Crystal record: YAgSi (P-6m2)

This crystal was built from YAuSi (P-6m2) by replacing Au by Ag.

Our DFT code relaxed the cell in PBEsol, with our DFT code's soft PAW datasets, plane waves to 420 eV, Gaussian smearing of 0.1 eV. A copy was also relaxed with the machine-learned potential SevenNet-l3i5.

Computing times, on virtual CPUs of a shared AMD EPYC server
Method | k-points | One run
PBEsol (our DFT code) | 10×10×10 | 16 s on 1 CPU
r2SCAN (our DFT code) | 10×10×10 | 11 s on 1 CPU
OFR2 (VASP) | 10×10×10 | not given
HSE06 (our DFT code) | 8×8×8 | 39 s on 2 CPUs
RPA@r2SCAN (VASP) | n/a | not given
SevenNet-l3i5 | n/a | under 1 s on 1 CPU
One run is the wall time to compute the 3-atom cell from scratch, at fixed geometry with those k-points, plus any analysis of its bands, orbitals and charges, which differs between methods. The RPA's time for a cell covers about twenty starts of its program, on the primitive cell and several k-meshes, which count as one run.

The plasma energy is the unscreened one, from the bands' slopes on the Fermi surface, which was sampled on a fine grid of its own, and not on the k-mesh. It is not the plasmon's energy, which is shifted by transitions between bands. Among metals that have been measured, Drude fits to optical data mostly come within 10% of such values for simple and noble metals. They are up to about 40% lower for transition metals and their compounds, and lower still for strongly correlated ones. The mean over directions is a root mean square, and can be far from the value in any one direction: here the values in the basal plane and along c differ by a factor of up to 1.5. The product ρλ of resistivity and mean free path follows from the Fermi surface alone, which was sampled on a fine grid of its own, and not on the k-mesh. It assumes one mean free path λ for all electrons, and gives neither ρ nor λ by itself. The smaller it is, the less resistivity a thin film's or wire's surfaces add. As a guide to real films it is rough: among metals that have been measured, fits to resistivity against thickness match it for some, and are larger for most, at times tenfold. The mean over directions is a harmonic one, and can be far from the value in any one direction: here the values in the basal plane and along c differ by a factor of up to 2.4.

data_YAgSi
_symmetry_space_group_name_H-M 'P-6m2'
_symmetry_Int_Tables_number 187
_cell_length_a 4.359
_cell_length_b 4.359
_cell_length_c 3.572
_cell_angle_alpha 90
_cell_angle_beta 90
_cell_angle_gamma 120
loop_
_atom_site_label
_atom_site_fract_x
_atom_site_fract_y
_atom_site_fract_z
Si1 0.6667 0.3333 0.5
Y1 0 0 0
Ag1 0.3333 0.6667 0.5

Property | Method and value
Formation energy (eV/atom) | PBEsol gives −0.597, SevenNet-l3i5 gives −0.508
Volume per atom (Å³) | PBEsol gives 19.60, SevenNet-l3i5 gives 20.69
Drude plasma energy (mean over directions), in eV | PBEsol gives 4.69
Resistivity times mean free path, ρλ (mean over directions), in 10⁻¹⁶ Ω m² | PBEsol gives 13.6

It has no band gap in PBEsol. It has none in HSE06 either.

At 0 K, PBEsol finds an imaginary vibration in a supercell of 192 atoms, which may only come from too few k-points, though PBEsol in the program VASP finds no imaginary vibration at the zone centre. The RPA's numerical error is about 5 meV per atom in a crystal with a clear gap and 15 in one without, or at times three times that, so it doesn't resolve smaller differences. In RPA@r2SCAN (VASP), at the PBEsol geometry and so with some strain energy, this crystal's formation energy from the elements is −0.511 eV/atom.